Relaxed structures from a DFT study of SiGe (F-43m) with Pb on 3.12% of the Ge sites (7.3×10²⁰ cm⁻³); ordered alloy, periodic array of neutral dopants, at the undoped r2SCAN lattice

They can include metastable forms, forms that only their symmetry keeps from distorting, and reference structures, such as a clean host or a free molecule. Many lattices were held, and may come from another functional.

A doped cell (31 Ge, 1 Pb and 32 Si atoms), relaxed in r2SCAN on the undoped crystal's lattice:
64
Lattice="11.0936 0 0 0 11.0936 0 0 0 11.0936" pbc="T T T"
Pb 0.002 0.001 0
Ge 5.551 0.004 0.005
Ge 2.804 2.804 0.002
Ge 8.293 2.804 -0.001
Ge 0.004 5.552 0.005
Ge 5.552 5.55 0.004
Ge 2.805 8.293 -0.001
Ge 8.293 8.293 0.002
Si 6.937 1.389 1.389
Si 4.178 4.177 1.387
Si 9.71 4.163 1.386
Si 1.389 6.936 1.389
Si 6.922 6.921 1.39
Si 4.163 9.71 1.387
Si 1.487 1.487 1.486
Si 9.61 9.609 1.486
Ge 2.804 0.002 2.804
Ge 8.294 -0.001 2.804
Ge 0.002 2.803 2.803
Ge 5.549 2.775 2.775
Ge 2.776 5.548 2.775
Ge 8.322 5.546 2.776
Ge 0 8.293 2.805
Ge 5.547 8.321 2.775
Si 4.178 1.387 4.177
Si 9.711 1.386 4.164
Si 1.389 4.176 4.175
Si 6.934 4.161 4.162
Si 4.162 6.934 4.162
Si 9.709 6.918 4.177
Si 1.386 9.71 4.164
Si 6.92 9.707 4.176
Ge 5.553 0.004 5.549
Ge 2.776 2.774 5.548
Ge 8.322 2.776 5.546
Ge 0.007 5.549 5.549
Ge 2.776 8.322 5.546
Ge 8.322 8.32 5.548
Ge 0.004 0.003 5.553
Ge 5.55 5.55 5.553
Si 1.389 1.388 6.936
Si 6.922 1.39 6.921
Si 4.161 4.16 6.935
Si 9.709 4.178 6.918
Si 1.392 6.921 6.921
Si 6.938 6.938 6.938
Si 4.179 9.709 6.918
Si 9.71 9.709 6.933
Ge 2.806 -0.001 8.293
Ge 8.293 0.001 8.293
Ge 0 2.805 8.293
Ge 5.547 2.775 8.321
Ge 2.776 5.546 8.322
Ge 8.322 5.548 8.321
Ge 0.003 8.291 8.292
Ge 5.548 8.322 8.322
Si 9.609 1.487 9.608
Si 1.488 9.608 9.608
Si 4.164 1.386 9.711
Si 1.386 4.164 9.711
Si 6.919 4.177 9.708
Si 4.178 6.918 9.708
Si 9.71 6.933 9.71
Si 6.933 9.71 9.71
